Relaxed structures: ZrScInAl

In ZrScInAl, every Zr atom was replaced by Ti or Hf. Each began in the structure of ZrScInAl, and the atoms and the lattice relaxed within its symmetry.

ZrScInAl (I4/mmm), relaxed in vdW-DF3-opt2 (Quantum ESPRESSO):
{"group": "I4/mmm", "cell": {"a": 4.35, "c": 17.158}, "sites": [["Al", "4d", 0, 0.5, 0.25], ["In", "4c", 0, 0.5, 0], ["Sc", "4e", 0, 0, 0.1359], ["Zr", "4e", 0, 0, 0.3699]]}

ScTiInAl (I4/mmm), spin-polarized, relaxed in PBEsol (our DFT code):
{"group": "I4/mmm", "cell": {"a": 4.213, "c": 16.824}, "sites": [["Al", "4d", 0, 0.5, 0.25], ["In", "4c", 0, 0.5, 0], ["Sc", "4e", 0, 0, 0.1332], ["Ti", "4e", 0, 0, 0.3661]]}

ScTiInAl (I4/mmm), spin-polarized, relaxed in HSE06 (our DFT code):
{"group": "I4/mmm", "cell": {"a": 4.245, "c": 17.279}, "sites": [["Al", "4d", 0, 0.5, 0.25], ["In", "4c", 0, 0.5, 0], ["Sc", "4e", 0, 0, 0.1311], ["Ti", "4e", 0, 0, 0.3674]]}

HfScInAl (I4/mmm), relaxed in PBEsol (our DFT code):
{"group": "I4/mmm", "cell": {"a": 4.315, "c": 16.992}, "sites": [["Al", "4d", 0, 0.5, 0.25], ["Hf", "4e", 0, 0, 0.3684], ["In", "4c", 0, 0.5, 0], ["Sc", "4e", 0, 0, 0.1349]]}

HfScInAl (I4/mmm), relaxed in vdW-DF3-opt2 (Quantum ESPRESSO):
{"group": "I4/mmm", "cell": {"a": 4.326, "c": 17.084}, "sites": [["Al", "4d", 0, 0.5, 0.25], ["Hf", "4e", 0, 0, 0.3677], ["In", "4c", 0, 0.5, 0], ["Sc", "4e", 0, 0, 0.1352]]}

HfScInAl (I4/mmm), relaxed in HSE06 (our DFT code):
{"group": "I4/mmm", "cell": {"a": 4.375, "c": 17.072}, "sites": [["Al", "4d", 0, 0.5, 0.25], ["Hf", "4e", 0, 0, 0.3694], ["In", "4c", 0, 0.5, 0], ["Sc", "4e", 0, 0, 0.136]]}

ScTiInAl (I4/mmm), held on the lattice of ZrScInAl, spin-polarized, relaxed in r2SCAN (our DFT code):
{"group": "I4/mmm", "cell": {"a": 4.375, "c": 17.228}, "sites": [["Al", "4d", 0, 0.5, 0.25], ["In", "4c", 0, 0.5, 0], ["Sc", "4e", 0, 0, 0.133], ["Ti", "4e", 0, 0, 0.3657]]}

ScTiInAl (I4/mmm), held on the lattice of ZrScInAl, spin-polarized, relaxed in PBEsol (our DFT code):
{"group": "I4/mmm", "cell": {"a": 4.331, "c": 17.082}, "sites": [["Al", "4d", 0, 0.5, 0.25], ["In", "4c", 0, 0.5, 0], ["Sc", "4e", 0, 0, 0.1332], ["Ti", "4e", 0, 0, 0.3657]]}

ScTiInAl (I4/mmm), held on the lattice of ZrScInAl, spin-polarized, relaxed in HSE06 (our DFT code):
{"group": "I4/mmm", "cell": {"a": 4.369, "c": 17.261}, "sites": [["Al", "4d", 0, 0.5, 0.25], ["In", "4c", 0, 0.5, 0], ["Sc", "4e", 0, 0, 0.1314], ["Ti", "4e", 0, 0, 0.3672]]}
